Monoclinic Cs3Mg3Br7Cl2 from first principles

Cs3Mg3Br7Cl2 was derived from CsMnCl3 (R-3m) by replacing Mn by Mg, then replacing 77.8% of the Cl by Br in an ordered pattern.

How was it computed?
We optimised the atoms and lattice with plane-wave r2SCAN in VASP, keeping the symmetry. We then ran the hybrid PBE0@PBE (GPAW) on the result. For comparison we relaxed it with PBEsol (VASP) and the machine-learned potential SevenNet-0.

Computing times, on virtual CPUs of a shared server
Method | k-points | One run
r2SCAN (VASP) | 4×4×4 | not given
PBEsol (VASP) | 4×4×4 | not given
revTPSS (VASP) | 4×4×4 | not given
PBE0@PBE (GPAW) | 2×2×2 | 5.2 min on 4 CPUs
SevenNet-0 | n/a | under 1 s on 1 CPU
One run is the wall time to compute the 15-atom cell from scratch, at fixed geometry with those k-points, plus any analysis of its bands, orbitals and charges, which differs between methods.

The formation energy's elemental references include the Br2 molecule.

Where are the atoms?
The crystal is monoclinic, C2/m (No. 12), with a = 13.143 Å, b = 7.636 Å, c = 10.509 Å, β = 115.6°. Its sites are Br 8j (0.0309, 0.260, 0.3337), 4e (1/4, 1/4, 0), 2b (0, 1/2, 0); Cl 4i (0.2991, 0, 0.3249); Mg 4i (0.3881, 0, 0.1601), 2d (0, 1/2, 1/2); Cs 4i (0.2172, 0, 0.6640), 2a (0, 0, 0).

What does the calculation predict?
Band gap (eV): r2SCAN gives 4.69, PBE0@PBE gives 5.88, PBEsol gives 3.89
Formation energy (eV/atom): r2SCAN gives −2.058, PBEsol gives −1.846, SevenNet-0 gives −1.825
Volume per atom (Å³): r2SCAN gives 31.71, PBEsol gives 30.77, SevenNet-0 gives 33.09
Bulk modulus (GPa): SevenNet-0 gives 16
Harmonic-mean electron mass (m_e): r2SCAN gives 0.394, PBEsol gives 0.355
Harmonic-mean hole mass (m_e): r2SCAN gives 1.34, PBEsol gives 1.21

In r2SCAN the gap is indirect; the valence edge is mainly Br p; the conduction edge is mainly Mg s and Br s.

What is known of its stability?
At 0 K, SevenNet-0 finds no imaginary vibration in a supercell of 60 atoms.